Cubic Ti6Fe16Ir7 from first principles

The starting structure is that of Ti6Ir7Al16 (Fm-3m), with Al replaced by Fe.

VASP relaxed the atoms and the lattice in PBE, with PBE PAW potentials (Ti_pv, Fe_pv, Ir), a 520 eV cutoff, Gaussian smearing of 0.1 eV and 4×4×4 k-points along the computed cell's own vectors. The spins are collinear and spin–orbit coupling is left out, so no moment has an orbital part. An atom's moment is the part within a sphere round it, so the atoms' moments needn't add up to the cell's. In a test, such moments on V to Ni lay typically 0.2 to 0.4 μB from measured ordered moments.

Computing times, on virtual CPUs of a shared Intel Xeon server
Method | k-points | Work | Runs | Total CPU time
PBE (VASP) | 4×4×4 | 1 cell of 29 atoms, relaxed | 3 | 3.8 h
A total includes any relaxation, mostly from another method's geometry, and further runs for band edges, spin states, other properties or references, whose cells and meshes can differ.

The PBE formation energy is against the pure elements, each relaxed by the same method, and has no fitted corrections. In a test on known compounds, such values lay typically 0.05 eV per atom from measured enthalpies, and over 0.18 in one case of ten. It doesn't show whether the crystal is stable against other compounds.

The crystal is cubic, Fm-3m (No. 225), with a = 11.736 Å. These and the sites are of the conventional cell, and the computed one has 29 atoms.

Element | Site | Position | Spin moment in PBE (μB)
Ti | 24e | 0, 0, 0.2079 | −0.66
Fe | 32f | 0.1223, 0.1223, 0.3777 | 2.39
Fe | 32f | 0.1715, 0.1715, 0.1715 | 1.69
Ir | 4b | 0, 0, 1/2 | 0.66
Ir | 24d | 0, 1/4, 1/4 | 0.30

Property | Method and value
Net spin moment of the 29-atom cell | PBE gives 30.12 μB
Formation energy | PBE gives −0.139 eV/atom
Volume | PBE gives 13.93 Å³ per atom

In PBE the state given has antiparallel spins that don't cancel, and no gap or one of under 0.1 eV. Its spins started with sizes of 3 μB on Fe. The crystal was relaxed from a start with parallel spins. No other order was tried, so the true one is left open. The relaxation kept the symmetry of the atoms and their starting spins. Any distortions of under 0.02 Å were then averaged out.